Relaxed structures: Ga3SeS2

Biaxial strain was applied to Ga3SeS2 in the (010) plane. Positive strain is tensile. Indices refer to the conventional cell of the ordered crystal (C2/m). On the hexagonal axes of the simpler crystal in which S and Se aren't told apart, (010) is of the type {11-20}. The atoms and the rest of the lattice relaxed, so that the only stress is the imposed one.

Ga3SeS2 (C2/m), -0.8% biaxial strain in the (010) plane, relaxed in PBE+D3(BJ):
{"group": "C2/m", "cell": {"a": 18.845, "b": 3.675, "c": 8.003, "beta": 104.91}, "sites": [["Ga", "4i", 0.0154, 0.5, 0.1573], ["Ga", "4i", 0.151, 0, 0.8467], ["Ga", "4i", 0.1858, 0, 0.1621], ["S", "4i", 0.0818, 0.5, 0.7101], ["S", "4i", 0.2443, 0, 0.7024], ["Se", "4i", 0.0889, 0, 0.3172]]}

Ga3SeS2 (C2/m), +0.8% biaxial strain in the (010) plane, relaxed in PBE+D3(BJ):
{"group": "C2/m", "cell": {"a": 19.149, "b": 3.653, "c": 8.132, "beta": 104.91}, "sites": [["Ga", "4i", 0.0158, 0.5, 0.1554], ["Ga", "4i", 0.1505, 0, 0.8485], ["Ga", "4i", 0.1862, 0, 0.1597], ["S", "4i", 0.0809, 0.5, 0.7144], ["S", "4i", 0.2435, 0, 0.7074], ["Se", "4i", 0.0898, 0, 0.3122]]}

Ga3SeS2 (C2/m), +1.6% biaxial strain in the (010) plane, relaxed in PBE+D3(BJ):
{"group": "C2/m", "cell": {"a": 19.301, "b": 3.644, "c": 8.197, "beta": 104.91}, "sites": [["Ga", "4i", 0.0159, 0.5, 0.1544], ["Ga", "4i", 0.1502, 0, 0.8494], ["Ga", "4i", 0.1864, 0, 0.1585], ["S", "4i", 0.0806, 0.5, 0.7167], ["S", "4i", 0.2431, 0, 0.71], ["Se", "4i", 0.0901, 0, 0.3096]]}

Ga3SeS2 (C2/m), +1.6% biaxial strain in the (010) plane, other dimensions held, relaxed in PBE+D3(BJ):
{"group": "C2/m", "cell": {"a": 19.301, "b": 3.663, "c": 8.197, "beta": 104.91}, "sites": [["Ga", "4i", 0.0158, 0.5, 0.1544], ["Ga", "4i", 0.1504, 0, 0.8494], ["Ga", "4i", 0.1863, 0, 0.1586], ["S", "4i", 0.0809, 0.5, 0.7173], ["S", "4i", 0.2435, 0, 0.7105], ["Se", "4i", 0.0898, 0, 0.3092]]}
